Relaxed structures: Pb3SSeTe

In Pb3SSeTe, one Se atom in 6 (site 2 of 2) was replaced by As, Br or Bi. All runs used one cell of 36 atoms, in which the atoms and the lattice relaxed.

Pb3SSeTe (P3m1), relaxed in r2SCAN+rVV10:
{"group": "P3m1", "cell": {"a": 4.378, "c": 21.406}, "sites": [["Pb", "1a", 0, 0, 0.5125], ["Pb", "1a", 0, 0, 0.9914], ["Pb", "1b", "1/3", "2/3", 0.1766], ["Pb", "1b", "1/3", "2/3", 0.6638], ["Pb", "1c", "2/3", "1/3", 0.3273], ["Pb", "1c", "2/3", "1/3", 0.8278], ["S", "1a", 0, 0, 0.2521], ["S", "1c", "2/3", "1/3", 0.588], ["Se", "1a", 0, 0, 0.7461], ["Se", "1b", "1/3", "2/3", 0.9102], ["Te", "1b", "1/3", "2/3", 0.42], ["Te", "1c", "2/3", "1/3", 0.0842]]}

As substituting for Se (site 2 of 2) in Pb3SSeTe (P3m1), 1 in 6, spin-polarized, relaxed in r2SCAN:
{"group": "P31m", "cell": {"a": 7.6, "c": 21.542}, "sites": [["As", "1a", 0, 0, 0.0895], ["Pb", "1a", 0, 0, 0.335], ["Pb", "1a", 0, 0, 0.8254], ["Pb", "2b", "1/3", "2/3", 0.335], ["Pb", "2b", "1/3", "2/3", 0.8243], ["Pb", "3c", 0, 0.3239, 0.011], ["Pb", "3c", 0, 0.3337, 0.4872], ["Pb", "3c", 0, 0.6668, 0.6729], ["Pb", "3c", 0, 0.6762, 0.1701], ["S", "3c", 0, 0.3332, 0.7476], ["S", "3c", 0, 0.6648, 0.4121], ["Se", "2b", "1/3", "2/3", 0.0897], ["Se", "3c", 0, 0.3323, 0.2541], ["Te", "1a", 0, 0, 0.5801], ["Te", "2b", "1/3", "2/3", 0.5798], ["Te", "3c", 0, 0.666, 0.9157]]}

As substituting for Se (site 2 of 2) in Pb3SSeTe (P3m1), 1 in 6, spin-polarized, relaxed in PBEsol:
{"group": "P31m", "cell": {"a": 7.5, "c": 21.289}, "sites": [["As", "1a", 0, 0, 0.0898], ["Pb", "1a", 0, 0, 0.3352], ["Pb", "1a", 0, 0, 0.8248], ["Pb", "2b", "1/3", "2/3", 0.3351], ["Pb", "2b", "1/3", "2/3", 0.8236], ["Pb", "3c", 0, 0.3244, 0.0108], ["Pb", "3c", 0, 0.3336, 0.4868], ["Pb", "3c", 0, 0.6663, 0.6729], ["Pb", "3c", 0, 0.6749, 0.1703], ["S", "3c", 0, 0.3325, 0.7477], ["S", "3c", 0, 0.6664, 0.4123], ["Se", "2b", "1/3", "2/3", 0.09], ["Se", "3c", 0, 0.3341, 0.2543], ["Te", "1a", 0, 0, 0.58], ["Te", "2b", "1/3", "2/3", 0.5799], ["Te", "3c", 0, 0.6649, 0.9159]]}

As substituting for Se (site 2 of 2) in Pb3SSeTe (P3m1), 1 in 6, spin-polarized, relaxed in r2SCAN+rVV10:
{"group": "P31m", "cell": {"a": 7.556, "c": 21.396}, "sites": [["As", "1a", 0, 0, 0.0896], ["Pb", "1a", 0, 0, 0.3351], ["Pb", "1a", 0, 0, 0.8252], ["Pb", "2b", "1/3", "2/3", 0.3348], ["Pb", "2b", "1/3", "2/3", 0.8242], ["Pb", "3c", 0, 0.324, 0.0109], ["Pb", "3c", 0, 0.3338, 0.4869], ["Pb", "3c", 0, 0.667, 0.6728], ["Pb", "3c", 0, 0.6761, 0.1701], ["S", "3c", 0, 0.3328, 0.7477], ["S", "3c", 0, 0.6653, 0.4122], ["Se", "2b", "1/3", "2/3", 0.09], ["Se", "3c", 0, 0.3326, 0.2543], ["Te", "1a", 0, 0, 0.5801], ["Te", "2b", "1/3", "2/3", 0.5799], ["Te", "3c", 0, 0.6657, 0.9159]]}

Br substituting for Se (site 2 of 2) in Pb3SSeTe (P3m1), 1 in 6, relaxed in r2SCAN:
{"group": "P31m", "cell": {"a": 7.694, "c": 21.377}, "sites": [["Br", "1a", 0, 0, 0.0913], ["Pb", "1a", 0, 0, 0.3386], ["Pb", "1a", 0, 0, 0.8178], ["Pb", "2b", "1/3", "2/3", 0.3376], ["Pb", "2b", "1/3", "2/3", 0.8212], ["Pb", "3c", 0, 0.3334, 0.4858], ["Pb", "3c", 0, 0.3517, 0.0052], ["Pb", "3c", 0, 0.6478, 0.1772], ["Pb", "3c", 0, 0.6661, 0.67], ["S", "3c", 0, 0.3323, 0.7487], ["S", "3c", 0, 0.6683, 0.4125], ["Se", "2b", "1/3", "2/3", 0.0911], ["Se", "3c", 0, 0.3325, 0.2551], ["Te", "1a", 0, 0, 0.58], ["Te", "2b", "1/3", "2/3", 0.58], ["Te", "3c", 0, 0.6701, 0.9162]]}

Br substituting for Se (site 2 of 2) in Pb3SSeTe (P3m1), 1 in 6, relaxed in PBEsol:
{"group": "P31m", "cell": {"a": 7.594, "c": 21.082}, "sites": [["Br", "1a", 0, 0, 0.091], ["Pb", "1a", 0, 0, 0.3391], ["Pb", "1a", 0, 0, 0.8181], ["Pb", "2b", "1/3", "2/3", 0.3378], ["Pb", "2b", "1/3", "2/3", 0.8212], ["Pb", "3c", 0, 0.3334, 0.486], ["Pb", "3c", 0, 0.3508, 0.0057], ["Pb", "3c", 0, 0.6498, 0.1773], ["Pb", "3c", 0, 0.6662, 0.6709], ["S", "3c", 0, 0.3333, 0.7481], ["S", "3c", 0, 0.6667, 0.4123], ["Se", "2b", "1/3", "2/3", 0.0907], ["Se", "3c", 0, 0.3304, 0.2551], ["Te", "1a", 0, 0, 0.5798], ["Te", "2b", "1/3", "2/3", 0.5797], ["Te", "3c", 0, 0.6712, 0.9156]]}

Br substituting for Se (site 2 of 2) in Pb3SSeTe (P3m1), 1 in 6, relaxed in r2SCAN+rVV10:
{"group": "P31m", "cell": {"a": 7.652, "c": 21.202}, "sites": [["Br", "1a", 0, 0, 0.0913], ["Pb", "1a", 0, 0, 0.3386], ["Pb", "1a", 0, 0, 0.8183], ["Pb", "2b", "1/3", "2/3", 0.3377], ["Pb", "2b", "1/3", "2/3", 0.8212], ["Pb", "3c", 0, 0.3334, 0.4859], ["Pb", "3c", 0, 0.3512, 0.0056], ["Pb", "3c", 0, 0.649, 0.1773], ["Pb", "3c", 0, 0.6661, 0.6704], ["S", "3c", 0, 0.3327, 0.7484], ["S", "3c", 0, 0.6674, 0.4123], ["Se", "2b", "1/3", "2/3", 0.0909], ["Se", "3c", 0, 0.3315, 0.255], ["Te", "1a", 0, 0, 0.5799], ["Te", "2b", "1/3", "2/3", 0.5798], ["Te", "3c", 0, 0.6703, 0.916]]}

Bi substituting for Se (site 2 of 2) in Pb3SSeTe (P3m1), 1 in 6, spin-polarized, relaxed in r2SCAN:
{"group": "P31m", "cell": {"a": 7.642, "c": 21.616}, "sites": [["Bi", "1a", 0, 0, 0.0894], ["Pb", "1a", 0, 0, 0.3371], ["Pb", "1a", 0, 0, 0.8218], ["Pb", "2b", "1/3", "2/3", 0.3378], ["Pb", "2b", "1/3", "2/3", 0.8224], ["Pb", "3c", 0, 0.3339, 0.4881], ["Pb", "3c", 0, 0.3412, 0.0068], ["Pb", "3c", 0, 0.6591, 0.1744], ["Pb", "3c", 0, 0.6663, 0.6721], ["S", "3c", 0, 0.3322, 0.7462], ["S", "3c", 0, 0.6653, 0.4134], ["Se", "2b", "1/3", "2/3", 0.0899], ["Se", "3c", 0, 0.3299, 0.2568], ["Te", "1a", 0, 0, 0.5802], ["Te", "2b", "1/3", "2/3", 0.5797], ["Te", "3c", 0, 0.6699, 0.9127]]}

Bi substituting for Se (site 2 of 2) in Pb3SSeTe (P3m1), 1 in 6, spin-polarized, relaxed in PBEsol:
{"group": "P31m", "cell": {"a": 7.541, "c": 21.342}, "sites": [["Bi", "1a", 0, 0, 0.0892], ["Pb", "1a", 0, 0, 0.3377], ["Pb", "1a", 0, 0, 0.8205], ["Pb", "2b", "1/3", "2/3", 0.3379], ["Pb", "2b", "1/3", "2/3", 0.8221], ["Pb", "3c", 0, 0.3338, 0.4877], ["Pb", "3c", 0, 0.3431, 0.0065], ["Pb", "3c", 0, 0.6587, 0.1747], ["Pb", "3c", 0, 0.6659, 0.6722], ["S", "3c", 0, 0.3319, 0.7463], ["S", "3c", 0, 0.6659, 0.4137], ["Se", "2b", "1/3", "2/3", 0.0901], ["Se", "3c", 0, 0.3301, 0.2571], ["Te", "1a", 0, 0, 0.5803], ["Te", "2b", "1/3", "2/3", 0.5798], ["Te", "3c", 0, 0.6708, 0.9127]]}

Bi substituting for Se (site 2 of 2) in Pb3SSeTe (P3m1), 1 in 6, spin-polarized, relaxed in r2SCAN+rVV10:
{"group": "P31m", "cell": {"a": 7.595, "c": 21.477}, "sites": [["Bi", "1a", 0, 0, 0.0894], ["Pb", "1a", 0, 0, 0.3373], ["Pb", "1a", 0, 0, 0.8215], ["Pb", "2b", "1/3", "2/3", 0.3377], ["Pb", "2b", "1/3", "2/3", 0.8223], ["Pb", "3c", 0, 0.3337, 0.4879], ["Pb", "3c", 0, 0.3415, 0.0068], ["Pb", "3c", 0, 0.6591, 0.1745], ["Pb", "3c", 0, 0.6662, 0.6721], ["S", "3c", 0, 0.3323, 0.7462], ["S", "3c", 0, 0.6652, 0.4135], ["Se", "2b", "1/3", "2/3", 0.0901], ["Se", "3c", 0, 0.3297, 0.257], ["Te", "1a", 0, 0, 0.5802], ["Te", "2b", "1/3", "2/3", 0.5797], ["Te", "3c", 0, 0.6703, 0.9127]]}
